Relaxed structures: LaRhP

In LaRhP, every La atom was replaced by Y, Sm or Gd. Each began in the structure of LaRhP, and the atoms and the lattice relaxed within its symmetry.

LaRhP (I41md), relaxed in PBEsol (our DFT code):
{"group": "I4_1md", "cell": {"a": 4.1, "c": 14.218}, "sites": [["La", "4a", 0, 0, 0.9998], ["P", "4a", 0, 0, 0.4203], ["Rh", "4a", 0, 0, 0.5872]]}

LaRhP (I41md), relaxed in vdW-DF3-opt2 (Quantum ESPRESSO):
{"group": "I4_1md", "cell": {"a": 4.123, "c": 14.38}, "sites": [["La", "4a", 0, 0, 0], ["P", "4a", 0, 0, 0.4204], ["Rh", "4a", 0, 0, 0.5869]]}

LaRhP (I41md), relaxed in HSE06 (our DFT code):
{"group": "I4_1md", "cell": {"a": 4.112, "c": 14.386}, "sites": [["La", "4a", 0, 0, 0], ["P", "4a", 0, 0, 0.4204], ["Rh", "4a", 0, 0, 0.5868]]}

YRhP (I41md), relaxed in vdW-DF3-opt2 (Quantum ESPRESSO):
{"group": "I4_1md", "cell": {"a": 3.92, "c": 14.325}, "sites": [["P", "4a", 0, 0, 0.4225], ["Rh", "4a", 0, 0, 0.5857], ["Y", "4a", 0, 0, 0.9991]]}

YRhP (I41md), relaxed in HSE06 (our DFT code):
{"group": "I4_1md", "cell": {"a": 3.925, "c": 14.239}, "sites": [["P", "4a", 0, 0, 0.4216], ["Rh", "4a", 0, 0, 0.5856], ["Y", "4a", 0, 0, 0.0001]]}

SmRhP (I41md), spin-polarized, relaxed in r2SCAN (VASP):
{"group": "I4_1md", "cell": {"a": 4.087, "c": 14.082}, "sites": [["P", "4a", 0, 0, 0.4197], ["Rh", "4a", 0, 0, 0.5864], ["Sm", "4a", 0, 0, 0.0012]]}

SmRhP (I41md), spin-polarized, relaxed in HSE06 (our DFT code):
{"group": "I4_1md", "cell": {"a": 4.007, "c": 14.263}, "sites": [["P", "4a", 0, 0, 0.4207], ["Rh", "4a", 0, 0, 0.5861], ["Sm", "4a", 0, 0, 0.0005]]}

GdRhP (I41md), spin-polarized, relaxed in r2SCAN (VASP):
{"group": "I4_1md", "cell": {"a": 3.984, "c": 14.223}, "sites": [["Gd", "4a", 0, 0, 0.9994], ["P", "4a", 0, 0, 0.4215], ["Rh", "4a", 0, 0, 0.5864]]}

GdRhP (I41md), spin-polarized, relaxed in HSE06 (our DFT code):
{"group": "I4_1md", "cell": {"a": 3.972, "c": 14.228}, "sites": [["Gd", "4a", 0, 0, 0.0002], ["P", "4a", 0, 0, 0.4211], ["Rh", "4a", 0, 0, 0.5861]]}

SmRhP (I41md), held on the lattice of LaRhP, spin-polarized, relaxed in PBEsol (our DFT code):
{"group": "I4_1md", "cell": {"a": 4.1, "c": 14.218}, "sites": [["P", "4a", 0, 0, 0.4199], ["Rh", "4a", 0, 0, 0.586], ["Sm", "4a", 0, 0, 0.0014]]}

SmRhP (I41md), held on the lattice of LaRhP, spin-polarized, relaxed in HSE06 (our DFT code):
{"group": "I4_1md", "cell": {"a": 4.112, "c": 14.389}, "sites": [["P", "4a", 0, 0, 0.4202], ["Rh", "4a", 0, 0, 0.5865], ["Sm", "4a", 0, 0, 0.0006]]}
